Crystal record: BaIrPdO6 (P312)

The starting structure is a calculated one from the Alexandria database (agm005069272).

How was it computed?
We optimised the atoms and lattice with plane-wave PBEsol in our DFT code, keeping the symmetry. We then ran r2SCAN (VASP) and BEEF-vdW (VASP) on the result. For comparison we relaxed it with the machine-learned potential MACE-MPA-0.

Computing times, on virtual CPUs of a shared AMD EPYC server
Method | k-points | One run
PBEsol (our DFT code) | 7×7×5 | 72 s on 1 CPU
BEEF-vdW (VASP) | 7×7×5 | not given
r2SCAN (VASP) | 7×7×5 | not given
HSE12s (our DFT code) | 4×4×3 | 78 s on 2 CPUs
HSE06 (our DFT code) | 7×7×5 | 91 s on 8 CPUs
MACE-MPA-0 | n/a | under 1 s on 1 CPU
One run is the wall time to compute the 9-atom cell from scratch, at fixed geometry with those k-points, plus any analysis of its bands, orbitals and charges, which differs between methods.

Spin-orbit coupling is left out of the properties listed below, though the crystal holds Ir. BEEF-vdW is a GGA with nonlocal correlation for dispersion forces, fitted with surface chemistry in mind. BEEF-vdW typically makes a semiconductor's gap 0.9 eV too narrow. The density of states is a broadened average over interpolated bands, and can be 20% or more from the value at the Fermi level itself. The spins were started parallel, and another order may lie lower.

Where are the atoms?
data_BaIrPdO6
_symmetry_space_group_name_H-M 'P312'
_symmetry_Int_Tables_number 149
_cell_length_a 5.231
_cell_length_b 5.231
_cell_length_c 5.656
_cell_angle_alpha 90
_cell_angle_beta 90
_cell_angle_gamma 120
loop_
_atom_site_label
_atom_site_fract_x
_atom_site_fract_y
_atom_site_fract_z
O1 0.6289 0.0083 0.3112
Pd1 0.3333 0.6667 0.5
Ba1 0 0 0
Ir1 0.6667 0.3333 0.5

What does the calculation predict?
Property | PBEsol | MACE-MPA-0 | r2SCAN | BEEF-vdW
Band gap (eV) | 0.00 | n/a | 0.28 | 0.00
Formation energy (eV/atom) | −1.174 | −1.282 | n/a | n/a
Spin moment per atom (μB) | 0.30 | n/a | 0.33 | 0.33
Volume per atom (Å³) | 14.89 | 15.83 | n/a | n/a
Bulk modulus (GPa) | 93 | 85 | n/a | n/a
Density of states at E_F (states/eV per atom) | 0.48 | n/a | n/a | 0.28

It has no band gap in PBEsol, and the states at the Fermi level are mainly O p and Ir d.

What is known of its stability?
At 0 K, PBEsol finds no imaginary vibration at the zone centre.